Relaxed structures: Si3N4

The amount of In in Si3N4 was varied, by putting it in place of one Si atom in cells of 28 and 14 atoms. In each cell the atoms and the lattice relaxed.

In substituting for Si in Si3N4 (I-43d), 8.33% In, spin-polarized, relaxed in PBEsol (VASP):
{"group": "P-4", "cell": {"a": 6.518, "c": 6.627}, "sites": [["In", "1b", 0, 0, 0.5], ["N", "4h", 0.0299, 0.7203, 0.1035], ["N", "4h", 0.0327, 0.7436, 0.6802], ["N", "4h", 0.2222, 0.4611, 0.4089], ["N", "4h", 0.2902, 0.4605, 0.8487], ["Si", "1c", 0.5, 0.5, 0], ["Si", "2g", 0, 0.5, 0.2584], ["Si", "4h", 0.1254, 0.2548, 0.8854], ["Si", "4h", 0.2504, 0.6082, 0.6327]]}

In substituting for Si in Si3N4 (I-43d), 16.7% In, spin-polarized, relaxed in PBEsol (VASP):
{"group": "I-4", "cell": {"a": 6.612, "c": 6.784}, "sites": [["In", "2c", 0, 0.5, 0.25], ["N", "8g", 0.0357, 0.7793, 0.8476], ["N", "8g", 0.046, 0.7409, 0.4283], ["Si", "2a", 0, 0, 0], ["Si", "8g", 0.1119, 0.2482, 0.6276]]}
